Crystal record: InSb2Se (R3m)

The starting structure is a calculated one from the Alexandria database (agm002018965).

Method
Structure relaxed by r2SCAN+D3(BJ) in our DFT code. Also run on that structure: the hybrid HSE06+D3(BJ) (our DFT code) and the hybrid HSEsol (our DFT code). Relaxed separately: rVV10 (our DFT code).

Computing times, on virtual CPUs of a shared AMD EPYC server
Method | k-points | One run
r2SCAN+D3(BJ) (our DFT code) | 10×10×10 | 80 s on 1 CPU
r2SCAN+D3(BJ) (VASP) | 10×10×10 | not given
rVV10 (our DFT code) | 10×10×10 | 55 s on 1 CPU
r2SCAN (our DFT code) | 10×10×10 | 2 min on 1 CPU
OFR2 (VASP) | 10×10×10 | not given
HSE06+D3(BJ) (our DFT code) | 10×10×10 | 2.6 min on 12 CPUs
HSEsol (our DFT code) | 10×10×10 | 2.4 min on 12 CPUs
One run is the wall time to compute the 4-atom cell from scratch, at fixed geometry with those k-points, plus any analysis of its bands, orbitals and charges, which differs between methods.

The Fermi velocity is from interpolated bands, which at times puts it 10 to 20% too low. HSE06+D3(BJ) tends to make a metal's bands too wide and its moments too large, so a GGA is often nearer to measurement. HSEsol tends to make a metal's bands too wide and its moments too large, so a GGA is often nearer to measurement. HSEsol is HSE06's screened hybrid on PBEsol in place of PBE. The density of states is a broadened average over interpolated bands, and can be 20% or more from the value at the Fermi level itself.

Properties
Property | r2SCAN+D3(BJ) | HSE06+D3(BJ) | rVV10 | HSEsol
Formation energy (eV/atom) | −0.247 | n/a | −0.185 | n/a
Volume per atom (Å³) | 28.63 | n/a | 30.27 | n/a
Density of states at E_F (states/eV per atom) | 0.38 | 0.34 | 0.47 | 0.34
Highest phonon at Γ (cm⁻¹) | n/a | n/a | 166 | n/a
Mean Fermi velocity (10⁵ m/s) | 6.0 | 6.5 | 6.0 | 6.5

It has no band gap in r2SCAN+D3(BJ). It has none in HSE06+D3(BJ) or HSEsol either.

Stability
At 0 K, rVV10 finds no imaginary vibration at the zone centre.

Structure
The crystal is trigonal (R3m). Its primitive cell in fractional coordinates:
a, b, c = 4.098, 4.098, 8.223 Å; α, β, γ = 104.43°, 104.43°, 60°
Se 0.2783 0.2783 0.8349
In 0.0012 0.0012 0.0036
Sb 0.7638 0.7638 0.2914
Sb 0.5 0.5 0.5